Relaxed structures: Sr3PbSn2O9

In Sr3PbSn2O9, every Sn atom was replaced by Ti or Hf. Each began in the structure of Sr3PbSn2O9, and the atoms and the lattice relaxed within its symmetry.

Sr3PbSn2O9 (P-3m1), unstable to distortion according to a learned potential, relaxed in r2SCAN (VASP):
{"group": "P-3m1", "cell": {"a": 5.827, "c": 7.144}, "sites": [["O", "3e", 0, 0.5, 0], ["O", "6i", 0.1703, 0.3405, 0.6726], ["Pb", "1b", 0, 0, 0.5], ["Sn", "2d", "1/3", "2/3", 0.8391], ["Sr", "1a", 0, 0, 0], ["Sr", "2d", "1/3", "2/3", 0.3343]]}

Sr3PbSn2O9 (P-3m1), unstable to distortion according to a learned potential, relaxed in SCAN (VASP):
{"group": "P-3m1", "cell": {"a": 5.826, "c": 7.139}, "sites": [["O", "3e", 0, 0.5, 0], ["O", "6i", 0.1707, 0.3415, 0.6736], ["Pb", "1b", 0, 0, 0.5], ["Sn", "2d", "1/3", "2/3", 0.8399], ["Sr", "1a", 0, 0, 0], ["Sr", "2d", "1/3", "2/3", 0.3343]]}

Sr3PbSn2O9 (P-3m1), unstable to distortion according to a learned potential, relaxed in MS-PBEl (VASP):
{"group": "P-3m1", "cell": {"a": 5.878, "c": 7.212}, "sites": [["O", "3e", 0, 0.5, 0], ["O", "6i", 0.1704, 0.3408, 0.673], ["Pb", "1b", 0, 0, 0.5], ["Sn", "2d", "1/3", "2/3", 0.839], ["Sr", "1a", 0, 0, 0], ["Sr", "2d", "1/3", "2/3", 0.3335]]}

Sr3PbTi2O9 (P-3m1), unstable to distortion according to a learned potential, relaxed in r2SCAN (VASP):
{"group": "P-3m1", "cell": {"a": 5.669, "c": 6.991}, "sites": [["O", "3e", 0, 0.5, 0], ["O", "6i", 0.1732, 0.3464, 0.6799], ["Pb", "1b", 0, 0, 0.5], ["Sr", "1a", 0, 0, 0], ["Sr", "2d", "1/3", "2/3", 0.3231], ["Ti", "2d", "1/3", "2/3", 0.8412]]}

Sr3PbTi2O9 (P-3m1), unstable to distortion according to a learned potential, relaxed in PBEsol (VASP):
{"group": "P-3m1", "cell": {"a": 5.645, "c": 6.98}, "sites": [["O", "3e", 0, 0.5, 0], ["O", "6i", 0.1731, 0.3461, 0.6813], ["Pb", "1b", 0, 0, 0.5], ["Sr", "1a", 0, 0, 0], ["Sr", "2d", "1/3", "2/3", 0.3196], ["Ti", "2d", "1/3", "2/3", 0.8412]]}

Sr3PbTi2O9 (P-3m1), unstable to distortion according to a learned potential, relaxed in SCAN (VASP):
{"group": "P-3m1", "cell": {"a": 5.671, "c": 6.995}, "sites": [["O", "3e", 0, 0.5, 0], ["O", "6i", 0.1737, 0.3475, 0.681], ["Pb", "1b", 0, 0, 0.5], ["Sr", "1a", 0, 0, 0], ["Sr", "2d", "1/3", "2/3", 0.3251], ["Ti", "2d", "1/3", "2/3", 0.8434]]}

Sr3PbTi2O9 (P-3m1), unstable to distortion according to a learned potential, relaxed in MS-PBEl (VASP):
{"group": "P-3m1", "cell": {"a": 5.716, "c": 7.05}, "sites": [["O", "3e", 0, 0.5, 0], ["O", "6i", 0.1733, 0.3466, 0.6804], ["Pb", "1b", 0, 0, 0.5], ["Sr", "1a", 0, 0, 0], ["Sr", "2d", "1/3", "2/3", 0.3228], ["Ti", "2d", "1/3", "2/3", 0.8415]]}

Sr3PbHf2O9 (P-3m1), unstable to distortion according to a learned potential, relaxed in r2SCAN (VASP):
{"group": "P-3m1", "cell": {"a": 5.86, "c": 7.183}, "sites": [["Hf", "2d", "1/3", "2/3", 0.838], ["O", "3e", 0, 0.5, 0], ["O", "6i", 0.17, 0.34, 0.672], ["Pb", "1b", 0, 0, 0.5], ["Sr", "1a", 0, 0, 0], ["Sr", "2d", "1/3", "2/3", 0.3356]]}

Sr3PbHf2O9 (P-3m1), unstable to distortion according to a learned potential, relaxed in SCAN (VASP):
{"group": "P-3m1", "cell": {"a": 5.855, "c": 7.172}, "sites": [["Hf", "2d", "1/3", "2/3", 0.8396], ["O", "3e", 0, 0.5, 0], ["O", "6i", 0.1708, 0.3416, 0.6729], ["Pb", "1b", 0, 0, 0.5], ["Sr", "1a", 0, 0, 0], ["Sr", "2d", "1/3", "2/3", 0.3373]]}

Sr3PbHf2O9 (P-3m1), unstable to distortion according to a learned potential, relaxed in MS-PBEl (VASP):
{"group": "P-3m1", "cell": {"a": 5.901, "c": 7.233}, "sites": [["Hf", "2d", "1/3", "2/3", 0.8389], ["O", "3e", 0, 0.5, 0], ["O", "6i", 0.1705, 0.3411, 0.6726], ["Pb", "1b", 0, 0, 0.5], ["Sr", "1a", 0, 0, 0], ["Sr", "2d", "1/3", "2/3", 0.3369]]}

Sr3PbTi2O9 (P-3m1), held on the lattice of Sr3PbSn2O9, relaxed in r2SCAN (VASP):
{"group": "P-3m1", "cell": {"a": 5.827, "c": 7.144}, "sites": [["O", "3e", 0, 0.5, 0], ["O", "6i", 0.1728, 0.3456, 0.6817], ["Pb", "1b", 0, 0, 0.5], ["Sr", "1a", 0, 0, 0], ["Sr", "2d", "1/3", "2/3", 0.3112], ["Ti", "2d", "1/3", "2/3", 0.8377]]}

Sr3PbTi2O9 (P-3m1), held on the lattice of Sr3PbSn2O9, relaxed in PBEsol (VASP):
{"group": "P-3m1", "cell": {"a": 5.822, "c": 7.137}, "sites": [["O", "3e", 0, 0.5, 0], ["O", "6i", 0.1723, 0.3446, 0.6841], ["Pb", "1b", 0, 0, 0.5], ["Sr", "1a", 0, 0, 0], ["Sr", "2d", "1/3", "2/3", 0.301], ["Ti", "2d", "1/3", "2/3", 0.8357]]}

Sr3PbTi2O9 (P-3m1), held on the lattice of Sr3PbSn2O9, relaxed in SCAN (VASP):
{"group": "P-3m1", "cell": {"a": 5.826, "c": 7.139}, "sites": [["O", "3e", 0, 0.5, 0], ["O", "6i", 0.1733, 0.3466, 0.6825], ["Pb", "1b", 0, 0, 0.5], ["Sr", "1a", 0, 0, 0], ["Sr", "2d", "1/3", "2/3", 0.3159], ["Ti", "2d", "1/3", "2/3", 0.8406]]}

Sr3PbTi2O9 (P-3m1), held on the lattice of Sr3PbSn2O9, relaxed in MS-PBEl (VASP):
{"group": "P-3m1", "cell": {"a": 5.878, "c": 7.211}, "sites": [["O", "3e", 0, 0.5, 0], ["O", "6i", 0.1729, 0.3458, 0.6827], ["Pb", "1b", 0, 0, 0.5], ["Sr", "1a", 0, 0, 0], ["Sr", "2d", "1/3", "2/3", 0.3096], ["Ti", "2d", "1/3", "2/3", 0.8379]]}
